Tetragonal CsSnP from first principles

CsSnP was modelled from SrSnP (P4/nmm) by replacing Sr by Cs.

We optimised the atoms and lattice with plane-wave r2SCAN in our DFT code, keeping the symmetry. We then ran the hybrid HSE06 (our DFT code) on the result. For comparison we relaxed it with PBEsol (our DFT code) and the machine-learned potential MACE-MPA-0.

Computing times, on virtual CPUs of a shared Intel Xeon (Granite Rapids) server
Method | k-points | One run
r2SCAN (our DFT code) | 5×5×3 | 22 s on 1 CPU
r2SCAN (VASP) | 5×5×3 | not given
PBEsol (our DFT code) | 5×5×3 | 12 s on 1 CPU
r2SCAN+D3(BJ) (VASP) | 5×5×3 | not given
HSE06 (our DFT code) | 3×3×2 | 2.7 min on 1 CPU
MACE-MPA-0 | n/a | under 1 s on 1 CPU
One run is the wall time to compute the 6-atom cell from scratch, at fixed geometry with those k-points, plus any analysis of its bands, orbitals and charges, which differs between methods.

A machine-learned potential finds that this structure, once disturbed, distorts and gains at least 5 meV per atom. The HSE06 k-mesh misses a band edge, which was reached by a step of 0.10 eV along the r2SCAN bands. The formation energy's elemental references include orthorhombic P. In r2SCAN, the conduction edge lies off the points of symmetry and was only roughly located, which at times puts the electron mass 10% or more off.

The crystal is tetragonal (P4/nmm). Its primitive cell in POSCAR format:
CsSnP
1.0
4.9795 0 0
0 4.9795 0
0 0 10.0917
P Cs Sn
2 2 2
Direct
0 0.5 0.2837
0.5 0 0.7163
0 0.5 0.66
0.5 0 0.34
0.5 0 0.9457
0 0.5 0.0543

Band gap (eV): r2SCAN gives 0.85, HSE06 gives 1.12, PBEsol gives 0.54
Formation energy (eV/atom): r2SCAN gives −0.121, PBEsol gives −0.043, MACE-MPA-0 gives −0.106
Volume per atom (Å³): r2SCAN gives 41.71, PBEsol gives 37.72, MACE-MPA-0 gives 44.24
Bulk modulus (GPa): PBEsol gives 12
Harmonic-mean electron mass (m_e): r2SCAN gives 1.170
Harmonic-mean hole mass (m_e): r2SCAN gives 1.11, PBEsol gives 0.89

In r2SCAN the gap is indirect; the valence edge is mainly P p; the conduction edge is mainly P p and Sn p. RPBE+D3 in the program VASP disagrees on the volume per atom, giving 48.96 Å³.

At 0 K, PBEsol finds no imaginary vibration at the zone centre, though MACE-MPA-0 finds a vibration that is very soft or unstable.